Relaxed structures: Sb2S3

In Sb2S3, one Sb atom in 16 (site 1 of 2) was replaced by Si or As. All runs used one cell of 40 atoms, in which the atoms and the lattice relaxed.

Sb2S3 (P21/c), relaxed in r2SCAN+D3(BJ):
{"group": "P2_1/c", "cell": {"a": 4.251, "b": 9.829, "c": 13.156, "beta": 108.38}, "sites": [["S", "4e", 0.0839, 0.1072, 0.1019], ["S", "4e", 0.3579, 0.6025, 0.8476], ["S", "4e", 0.4101, 0.2079, 0.8768], ["Sb", "4e", 0.1131, 0.6782, 0.988], ["Sb", "4e", 0.392, 0.6749, 0.2622]]}

Si substituting for Sb (site 1 of 2) in Sb2S3 (P21/c), 1 in 16, spin-polarized, relaxed in r2SCAN+D3(BJ):
40
Lattice="8.5062 -0.0168 -0.0517 0.0216 -9.8018 0.0006 -0.0853 0.0003 -12.4294" pbc="T T T"
Sb 7.888 -6.66 -12.306
Sb 3.668 -6.536 -12.26
S 8.357 -8.786 -11.216
S 4.103 -8.692 -11.196
S 6.092 -2.135 -11.045
S 1.931 -2.064 -10.88
S 1.998 -5.897 -10.51
S 6.303 -5.923 -10.521
Sb 1.53 -8.115 -9.482
Sb 5.78 -8.115 -9.487
Sb 4.62 -3.27 -9.291
Sb 0.474 -3.212 -9.182
S 4.209 -1.058 -8.203
S -0.032 -1.033 -8.108
S 4.344 -6.976 -7.756
S 0.095 -6.969 -7.74
S 6.337 -3.895 -7.6
S 2.156 -3.888 -7.5
Sb 6.806 -1.802 -6.453
Sb 2.635 -1.771 -6.393
Sb 1.566 -8.076 -6.056
Sb 5.815 -8.08 -6.068
S 6.319 -5.956 -4.993
S 2.009 -5.959 -4.948
S 4.124 -2.9 -4.72
S 8.296 -2.906 -4.748
S 4.19 -8.798 -4.313
S 8.458 -8.823 -4.333
Sb 3.7 -6.595 -3.262
Sb 7.961 -6.63 -3.285
Sb 2.713 -1.777 -2.96
Sb 6.948 -1.698 -3.023
S 2.244 -3.944 -1.869
S 6.274 -3.814 -1.825
S 6.506 -7.768 -1.566
S 2.299 -7.706 -1.508
S 0.137 -1.073 -1.29
S 4.326 -1.045 -1.227
Si 5.069 -2.83 -0.325
Sb 0.603 -3.187 -0.164

Si substituting for Sb (site 1 of 2) in Sb2S3 (P21/c), 1 in 16, spin-polarized, relaxed in rVV10:
40
Lattice="8.4564 -0.0334 -0.0521 0.0405 -9.7982 -0.0124 -0.0861 -0.0159 -12.7192" pbc="T T T"
Sb 7.878 -6.701 -12.598
Sb 3.691 -6.551 -12.551
S 8.284 -8.878 -11.477
S 4.057 -8.769 -11.463
S 6.089 -2.185 -11.34
S 1.966 -2.08 -11.13
S 6.254 -5.936 -10.761
S 1.988 -5.897 -10.75
Sb 1.554 -8.181 -9.707
Sb 5.768 -8.19 -9.707
Sb 4.563 -3.334 -9.533
Sb 0.438 -3.267 -9.413
S 4.202 -1.063 -8.409
S -0.019 -1.026 -8.32
S 0.067 -6.985 -7.929
S 4.284 -7.005 -7.939
S 6.321 -3.974 -7.79
S 2.16 -3.961 -7.691
Sb 2.582 -1.793 -6.552
Sb 6.732 -1.832 -6.611
Sb 1.6 -8.072 -6.204
Sb 5.827 -8.084 -6.212
S 1.99 -5.904 -5.066
S 6.271 -5.905 -5.111
S 8.302 -2.905 -4.858
S 4.139 -2.903 -4.841
S 4.164 -8.823 -4.407
S 8.402 -8.845 -4.421
Sb 7.956 -6.588 -3.36
Sb 3.716 -6.56 -3.333
Sb 6.91 -1.664 -3.098
Sb 2.696 -1.732 -3.034
S 2.263 -3.96 -1.927
S 6.264 -3.847 -1.877
S 6.438 -7.769 -1.607
S 2.253 -7.703 -1.548
S 0.184 -1.013 -1.321
S 4.356 -1.015 -1.258
Si 5.029 -2.865 -0.349
Sb 0.6 -3.181 -0.17

As substituting for Sb (site 1 of 2) in Sb2S3 (P21/c), 1 in 16, relaxed in r2SCAN+D3(BJ):
40
Lattice="8.5094 -0.0031 -0.0331 0.0039 -9.806 -0.0119 -0.1161 -0.0164 -12.4253" pbc="T T T"
Sb 7.856 -6.66 -12.31
Sb 3.615 -6.592 -12.284
S 8.328 -8.777 -11.206
S 4.069 -8.725 -11.197
S 6.087 -2.081 -11.038
S 1.89 -2.05 -10.886
S 1.966 -5.908 -10.533
S 6.255 -5.914 -10.543
Sb 1.493 -8.113 -9.489
Sb 5.743 -8.106 -9.498
Sb 4.664 -3.225 -9.269
Sb 0.465 -3.206 -9.174
S 4.206 -1.032 -8.175
S -0.053 -1.029 -8.102
S 4.319 -6.965 -7.761
S 0.07 -6.963 -7.749
S 6.34 -3.876 -7.563
S 2.145 -3.88 -7.496
Sb 2.618 -1.77 -6.382
Sb 6.807 -1.785 -6.408
Sb 1.543 -8.079 -6.073
Sb 5.799 -8.078 -6.083
S 1.999 -5.967 -4.959
S 6.281 -5.957 -4.992
S 4.096 -2.897 -4.703
S 8.278 -2.892 -4.706
S 4.182 -8.811 -4.324
S 8.434 -8.816 -4.341
Sb 3.683 -6.613 -3.274
Sb 7.938 -6.623 -3.292
Sb 6.918 -1.686 -2.974
Sb 2.69 -1.763 -2.939
S 2.174 -3.938 -1.887
S 6.348 -3.835 -1.837
S 6.5 -7.766 -1.564
S 2.28 -7.752 -1.529
S 0.108 -1.053 -1.274
S 4.354 -1.107 -1.219
As 4.895 -3.054 -0.225
Sb 0.562 -3.166 -0.15

As substituting for Sb (site 1 of 2) in Sb2S3 (P21/c), 1 in 16, relaxed in rVV10:
40
Lattice="8.4656 -0.005 -0.0352 0.006 -9.807 -0.0177 -0.1137 -0.0233 -12.723" pbc="T T T"
Sb 7.843 -6.682 -12.599
Sb 3.625 -6.607 -12.572
S 8.251 -8.851 -11.469
S 4.018 -8.794 -11.462
S 6.094 -2.104 -11.317
S 1.926 -2.066 -11.151
S 1.942 -5.909 -10.768
S 6.204 -5.917 -10.781
Sb 1.499 -8.179 -9.708
Sb 5.725 -8.17 -9.715
Sb 4.621 -3.284 -9.506
Sb 0.443 -3.262 -9.412
S 4.203 -1.03 -8.39
S -0.033 -1.02 -8.324
S 0.029 -6.98 -7.933
S 4.253 -6.985 -7.942
S 6.338 -3.947 -7.754
S 2.155 -3.951 -7.688
Sb 2.571 -1.786 -6.551
Sb 6.749 -1.8 -6.58
Sb 1.564 -8.07 -6.21
Sb 5.798 -8.072 -6.219
S 1.963 -5.904 -5.073
S 6.223 -5.896 -5.105
S 4.112 -2.886 -4.828
S 8.294 -2.879 -4.829
S 4.143 -8.824 -4.411
S 8.372 -8.821 -4.425
Sb 7.915 -6.567 -3.359
Sb 3.681 -6.565 -3.341
Sb 6.882 -1.635 -3.064
Sb 2.667 -1.709 -3.024
S 2.189 -3.946 -1.953
S 6.341 -3.85 -1.909
S 6.424 -7.76 -1.599
S 2.229 -7.745 -1.563
S 0.146 -0.992 -1.313
S 4.366 -1.048 -1.258
As 4.849 -3.054 -0.25
Sb 0.547 -3.159 -0.163
